Relaxed structures: FeSi4P4

In FeSi4P4, a fraction x of the P atoms was replaced by As. Every composition used one cell of 18 atoms with 8 of these sites, and the atoms and the lattice relaxed.

FeSi4P4 (P1), relaxed in HSE06 (VASP):
18
Lattice="-3.0029 5.2054 -0.0008 2.6268 0.2736 -5.6078 -6.7056 -5.205 -0.004" pbc="T T T"
Fe -4.074 -4.927 -5.61
Fe -2.223 0.279 -5.609
P -4.852 -2.88 -4.953
P -3.001 2.325 -4.951
Si -3.714 -0.946 -4.388
Si -1.862 4.26 -4.387
P -5.615 0.246 -3.874
P -0.761 0.246 -3.871
Si -6.189 -3.29 -3.198
Si -4.337 1.915 -3.196
P -2.778 -1.742 -2.444
P -0.927 3.463 -2.442
Si -6.324 -0.061 -1.704
Si -1.469 -0.061 -1.701
P -5.212 -4.001 -1.306
P -3.361 1.204 -1.304
Si -4.167 -2.058 -0.646
Si -2.316 3.147 -0.644

FeSi4P4 (P1), relaxed in PBEsol (VASP):
18
Lattice="-3.0005 5.1825 0.005 2.6267 0.2674 -5.6 -6.688 -5.1749 -0.0002" pbc="T T T"
Fe -4.053 -4.896 -5.597
Fe -2.209 0.283 -5.595
P -4.813 -2.876 -4.956
P -2.97 2.302 -4.953
Si -3.686 -0.93 -4.391
Si -1.842 4.249 -4.389
P -5.611 0.24 -3.878
P -0.766 0.236 -3.881
Si -6.16 -3.265 -3.191
Si -4.316 1.914 -3.188
P -2.782 -1.739 -2.432
P -0.939 3.44 -2.43
Si -6.299 -0.054 -1.684
Si -1.455 -0.057 -1.687
P -5.214 -3.992 -1.28
P -3.37 1.186 -1.277
Si -4.177 -2.036 -0.629
Si -2.333 3.142 -0.627

Fe2Si8As3P5 (P1), relaxed in PBEsol (VASP):
18
Lattice="-3.0334 5.2998 0.0146 2.6648 0.2685 -5.6841 -6.7489 -5.2852 0.0125" pbc="T T T"
As -4.823 -2.917 -5.007
As -2.988 2.365 -5.022
Si -1.84 4.41 -4.479
Si -3.668 -0.876 -4.422
P -0.761 0.215 -3.941
P -5.647 0.252 -3.911
Si -6.211 -3.418 -3.189
Si -4.405 1.957 -3.171
P -2.804 -1.75 -2.457
As -0.965 3.496 -2.454
Si -1.454 -0.065 -1.714
Si -6.322 -0.038 -1.686
P -5.232 -4.101 -1.287
P -3.403 1.199 -1.283
Si -4.263 -2.064 -0.692
Si -2.445 3.21 -0.614
Fe -9.754 -0.001 0.009
Fe -4.854 -0.012 -0.002

Fe2Si8As3P5 (P1), relaxed in r2SCAN (VASP):
18
Lattice="-3.0448 5.3311 0.011 2.6755 0.2744 -5.7082 -6.7923 -5.3267 0.0083" pbc="T T T"
As -4.882 -2.937 -5.017
As -3.027 2.386 -5.029
Si -1.861 4.42 -4.494
Si -3.705 -0.905 -4.441
P -0.749 0.231 -3.941
P -5.662 0.258 -3.914
Si -6.262 -3.441 -3.202
Si -4.436 1.962 -3.186
P -2.812 -1.762 -2.478
As -0.954 3.529 -2.472
Si -6.37 -0.051 -1.705
Si -1.478 -0.076 -1.732
P -5.252 -4.11 -1.317
P -3.409 1.222 -1.311
Si -4.264 -2.085 -0.705
Si -2.43 3.224 -0.634
Fe -4.894 -0.028 -0.007
Fe -3.033 5.3 -0.009

FeSi4As2P2 (P1), relaxed in HSE06 (VASP):
18
Lattice="-3.0532 5.3435 0.0115 2.6775 0.2714 -5.7233 -6.7975 -5.3312 0.0055" pbc="T T T"
As -4.897 -2.941 -5.049
As -3.025 2.396 -5.046
Si -3.751 -0.898 -4.498
Si -1.879 4.439 -4.495
P -0.753 0.246 -3.94
P -5.678 0.252 -3.931
Si -6.264 -3.429 -3.216
Si -4.392 1.908 -3.213
As -2.827 -1.79 -2.481
As -0.955 3.548 -2.478
Si -6.38 -0.03 -1.72
Si -1.455 -0.036 -1.728
P -5.263 -4.12 -1.32
P -3.391 1.217 -1.317
Si -4.308 -2.111 -0.647
Si -2.436 3.227 -0.644
Fe -9.829 -0.006 0
Fe -4.904 -0.012 -0.008

FeSi4As2P2 (P1), relaxed in PBEsol (VASP):
18
Lattice="-3.0484 5.3244 0.0165 2.6769 0.2672 -5.7148 -6.7738 -5.3047 0.0132" pbc="T T T"
As -4.853 -2.932 -5.048
As -2.991 2.383 -5.046
Si -3.712 -0.873 -4.501
Si -1.85 4.442 -4.5
P -0.758 0.235 -3.955
P -5.669 0.245 -3.94
Si -6.228 -3.414 -3.202
Si -4.366 1.901 -3.201
As -2.83 -1.791 -2.468
As -0.967 3.524 -2.466
Si -6.346 -0.021 -1.697
Si -1.435 -0.031 -1.712
P -5.261 -4.117 -1.284
P -3.398 1.198 -1.283
Si -4.325 -2.085 -0.627
Si -2.463 3.23 -0.625
Fe -9.789 0.008 0.013
Fe -4.878 -0.002 -0.002

FeSi4As2P2 (P1), relaxed in r2SCAN (VASP):
18
Lattice="-3.0607 5.3566 0.013 2.6878 0.2727 -5.7395 -6.8187 -5.3468 0.0083" pbc="T T T"
As -4.912 -2.951 -5.057
As -3.033 2.401 -5.055
Si -3.751 -0.901 -4.518
Si -1.872 4.45 -4.516
P -0.746 0.248 -3.954
P -5.686 0.253 -3.943
Si -6.282 -3.439 -3.217
Si -4.403 1.913 -3.215
As -2.837 -1.797 -2.488
As -0.958 3.555 -2.486
Si -6.398 -0.037 -1.717
Si -1.458 -0.042 -1.728
P -5.283 -4.129 -1.316
P -3.404 1.223 -1.314
Si -4.326 -2.107 -0.647
Si -2.447 3.244 -0.644
Fe -4.923 -0.021 -0.009
Fe -3.044 5.331 -0.006

FeSi4As3P (P1), relaxed in HSE06 (VASP):
18
Lattice="-3.0925 5.3548 0.0225 2.7075 0.2575 -5.7903 -6.9016 -5.3518 -0.0214" pbc="T T T"
As -4.982 -2.975 -5.141
As -3.077 2.379 -5.119
Si -3.767 -0.965 -4.588
Si -1.863 4.389 -4.566
As -5.764 0.237 -3.991
As -0.767 0.236 -3.992
Si -6.316 -3.4 -3.254
Si -4.411 1.953 -3.232
As -2.872 -1.804 -2.518
As -0.967 3.549 -2.496
Si -6.528 -0.042 -1.708
Si -1.53 -0.044 -1.708
P -5.36 -4.129 -1.347
P -3.455 1.225 -1.325
Si -4.373 -2.125 -0.676
Si -2.468 3.228 -0.655
Fe -5.009 -0.027 -0.053
Fe -3.105 5.326 -0.031

FeSi4As3P (P1), relaxed in PBEsol (VASP):
18
Lattice="-3.0913 5.3274 0.0323 2.7108 0.2482 -5.7897 -6.8835 -5.3156 -0.016" pbc="T T T"
As -4.941 -2.966 -5.152
As -3.045 2.355 -5.128
Si -3.726 -0.946 -4.603
Si -1.83 4.375 -4.578
As -5.755 0.225 -3.996
As -0.768 0.219 -4.005
Si -6.277 -3.373 -3.244
Si -4.381 1.949 -3.22
As -2.879 -1.805 -2.509
As -0.982 3.517 -2.485
Si -6.504 -0.032 -1.679
Si -1.517 -0.038 -1.687
P -5.365 -4.12 -1.311
P -3.469 1.202 -1.287
Si -4.397 -2.095 -0.659
Si -2.501 3.227 -0.635
Fe -4.989 -0.015 -0.052
Fe -0.002 -0.021 -0.06

FeSi4As3P (P1), relaxed in r2SCAN (VASP):
18
Lattice="-3.1003 5.3663 0.0249 2.7192 0.2584 -5.8096 -6.9263 -5.3677 -0.0189" pbc="T T T"
As -4.998 -2.985 -5.152
As -3.085 2.382 -5.13
Si -3.767 -0.97 -4.613
Si -1.854 4.397 -4.591
As -5.773 0.236 -4.003
As -0.76 0.237 -4.006
Si -6.334 -3.409 -3.257
Si -4.421 1.958 -3.235
As -2.883 -1.811 -2.527
As -0.969 3.556 -2.505
Si -6.547 -0.051 -1.704
Si -1.534 -0.05 -1.707
P -5.382 -4.138 -1.343
P -3.468 1.229 -1.321
Si -4.395 -2.122 -0.676
Si -2.482 3.245 -0.654
Fe -5.032 -0.038 -0.056
Fe -3.119 5.329 -0.034

FeSi4As4 (P1), relaxed in HSE06 (VASP):
18
Lattice="-3.1179 5.4162 0.0063 2.7393 0.284 -5.8356 -6.9941 -5.4342 -0.0064" pbc="T T T"
As -5.051 -2.999 -5.168
As -3.113 2.427 -5.162
Si -3.828 -0.974 -4.604
Si -1.89 4.452 -4.598
As -5.838 0.23 -4.024
As -0.782 0.239 -4.024
Si -6.451 -3.431 -3.327
Si -4.512 1.995 -3.321
As -2.91 -1.811 -2.537
As -0.972 3.614 -2.531
Si -6.552 -0.101 -1.734
Si -1.496 -0.092 -1.734
As -5.425 -4.183 -1.349
As -3.487 1.242 -1.343
Si -4.386 -2.115 -0.654
Si -2.448 3.311 -0.648
Fe -5.093 -0.066 -0.019
Fe -3.155 5.359 -0.013

FeSi4As4 (P1), relaxed in PBEsol (VASP):
18
Lattice="-3.1172 5.3912 0.0153 2.7446 0.2763 -5.8313 -6.9828 -5.4035 -0.0004" pbc="T T T"
As -5.009 -2.994 -5.176
As -3.076 2.403 -5.168
Si -3.791 -0.953 -4.615
Si -1.858 4.445 -4.607
As -5.837 0.215 -4.028
As -0.787 0.222 -4.035
Si -6.426 -3.406 -3.323
Si -4.493 1.992 -3.315
As -2.921 -1.812 -2.524
As -0.989 3.585 -2.516
Si -6.528 -0.1 -1.702
Si -1.478 -0.094 -1.709
As -5.431 -4.176 -1.32
As -3.499 1.221 -1.312
Si -4.41 -2.085 -0.63
Si -2.478 3.312 -0.622
Fe -5.083 -0.054 -0.012
Fe -3.15 5.343 -0.004

FeSi4As4 (P1), relaxed in r2SCAN (VASP):
18
Lattice="-3.1258 5.4308 0.0091 2.7518 0.2849 -5.853 -7.0201 -5.4535 -0.0038" pbc="T T T"
As -5.067 -3.01 -5.179
As -3.119 2.432 -5.172
Si -3.828 -0.977 -4.626
Si -1.881 4.465 -4.62
As -5.848 0.229 -4.034
As -0.775 0.241 -4.037
Si -6.47 -3.441 -3.331
Si -4.523 2.001 -3.324
As -2.921 -1.82 -2.544
As -0.974 3.622 -2.538
Si -6.571 -0.111 -1.728
Si -1.498 -0.1 -1.73
As -5.447 -4.196 -1.346
As -3.5 1.247 -1.339
Si -4.41 -2.113 -0.653
Si -2.463 3.329 -0.646
Fe -5.119 -0.08 -0.02
Fe -3.172 5.362 -0.014
